Relaxed structures: ZrSnS4

In a sheet of ZrSnS4, every S atom was replaced by Se or Te. Each began in the structure of ZrSnS4, and the atoms and the in-plane lattice relaxed within its symmetry.

A sheet of ZrSnSe4, held on the lattice of ZrSnS4, relaxed in PBEsol (VASP):
6
Lattice="6.3776 0 0 0 3.63 0 0 0 15.9499" pbc="T T F"
Se 2.111 0 6.328
Se 5.364 1.815 6.32
Zr 0 0 7.975
Sn 3.189 1.815 7.975
Se 4.267 0 9.622
Se 1.014 1.815 9.63
